Computed properties of Ag2TiInO4 (C2/m)

This crystal was derived from Cu2CrGaO4 (P-3m1) by replacing Ga by In, then replacing Cu by Ag, then replacing Cr by Ti.

How was it computed?
Structure relaxed by PBEsol in a DFT program. Relaxed separately: the machine-learned potential MACE-MPA-0 and the hybrid HSE06.

Computing times, on virtual CPUs of a shared AMD EPYC server
Method | k-points | One run
PBEsol | 10×6×3 | 1.8 min on 2 CPUs
HSE06 | 10×6×3 | 1.7 min on 16 CPUs
HISS | 10×6×3 | 1.9 min on 16 CPUs
MACE-MPA-0 | n/a | under 1 s on 1 CPU
PBEsol+DMFT (w2dynamics) | 12×12×4 | not given
One run is the wall time to compute the 16-atom cell from scratch, at fixed geometry with those k-points, plus any analysis of its bands, orbitals and charges, which differs between methods. DMFT's k-points and times are for primitive cells, which can have fewer atoms, and one run covers its bands and all the iterations of its loop.

To within 0.02 Å, the relaxed crystal has the higher symmetry P-3m1. In a test of crystals so near a higher symmetry, about one in twenty had stopped over 1 meV per atom short of its minimum. PBEsol often misses the gap of magnetic compounds like this one. The density of states is a broadened average over interpolated bands, and can be 20% or more from the value at the Fermi level itself. Bulk Ag2TiInO4 was computed with one antiparallel order, which can lower its symmetry. At its relaxed geometry under PBEsol, the parallel order ends about 55 meV per magnetic atom lower, so the moment, gap and stability given are not the ground state's.

What does the calculation predict?
Method | Formation energy (eV/atom) | Volume per atom (Å³) | Bulk modulus (GPa) | Density of states within 0.4 eV of E_F (states/eV per atom)
PBEsol | −1.463 | 13.47 | n/a | 0.41
MACE-MPA-0 | n/a | 14.01 | 101 | n/a
HSE06 | −1.530 | 13.90 | n/a | n/a

It has no band gap in PBEsol, and the states at the Fermi level are mainly Ti d. Dynamical mean-field theory (PBEsol+DMFT in w2dynamics; U = 4.6 eV and J = 0.57 eV on Ti d; a static U of 8 eV on O p) describes the paramagnet at 600 K. Such results depend on U and J, and some true Mott insulators stay metals. The paramagnet is a metal whose quasiparticles are damped, so its mass enhancement is rough. It has a mass enhancement of 4.3 and unscreened d moments of up to 0.8 μB.

What is known of its stability?
At 0 K, PBEsol finds no imaginary vibration at the zone centre, though MACE-MPA-0 finds it unstable, with imaginary vibration at the zone centre (down to 61i cm⁻¹).

Where are the atoms?
data_Ag2TiInO4
_symmetry_space_group_name_H-M 'C2/m'
_symmetry_Int_Tables_number 12
_cell_length_a 5.438
_cell_length_b 3.131
_cell_length_c 12.655
_cell_angle_alpha 90
_cell_angle_beta 90.06
_cell_angle_gamma 90
loop_
_atom_site_label
_atom_site_fract_x
_atom_site_fract_y
_atom_site_fract_z
O1 0.3333 0 0.0923
O2 0.3336 0 0.4235
Ti1 0 0 0.5
Ag1 0.3333 0 0.2562
In1 0 0 0